Tetragonal PtCoAl2 from first principles

PtCoAl2 was built from RuCoAl2 (P4/mmm; itself made from RuAl by substitution) by replacing Ru by Pt.

We optimised the atoms and lattice with plane-wave PBEsol in our DFT code, keeping the symmetry. We then ran SCAN (VASP) on the result. For comparison we relaxed it with the machine-learned potential SevenNet-0.

Computing times, on virtual CPUs of a shared Intel Xeon (Granite Rapids) server
Method | k-points | One run
PBEsol (our DFT code) | 12×12×6 | 1.9 min on 1 CPU
SCAN (VASP) | 12×12×6 | not given
SevenNet-0 | n/a | under 1 s on 1 CPU
One run is the wall time to compute the 4-atom cell from scratch, at fixed geometry with those k-points, plus any analysis of its bands, orbitals and charges, which differs between methods.

The density of states is a broadened average over interpolated bands, and can be 20% or more from the value at the Fermi level itself. Bulk PtCoAl2 was computed with parallel spins. At its relaxed geometry under PBEsol, the lower of two antiparallel starts ends about 25 meV per magnetic atom higher, and no other order was tried.

Formation energy (eV/atom): PBEsol gives −0.772, SevenNet-0 gives −0.809
Spin moment per atom (μB): PBEsol gives 0.18, SCAN gives 0.22
Volume per atom (Å³): PBEsol gives 12.84, SevenNet-0 gives 13.12
Bulk modulus (GPa): PBEsol gives 194, SevenNet-0 gives 169
Density of states at E_F (states/eV per atom): PBEsol gives 0.37, SCAN gives 0.30
Shear modulus (GPa): PBEsol gives 73, SevenNet-0 gives 36

It has no band gap in PBEsol, and the states at the Fermi level are mainly Co d and Pt d.

At 0 K, PBEsol finds no imaginary vibration at the zone centre, though SevenNet-0 finds it unstable, with imaginary vibration in a supercell of 16 atoms (down to 37i cm⁻¹).

data_PtCoAl2
_symmetry_space_group_name_H-M 'P4/mmm'
_symmetry_Int_Tables_number 123
_cell_length_a 2.968
_cell_length_b 2.968
_cell_length_c 5.829
_cell_angle_alpha 90
_cell_angle_beta 90
_cell_angle_gamma 90
loop_
_atom_site_label
_atom_site_fract_x
_atom_site_fract_y
_atom_site_fract_z
Al1 0 0 0.2287
Co1 0.5 0.5 0
Pt1 0.5 0.5 0.5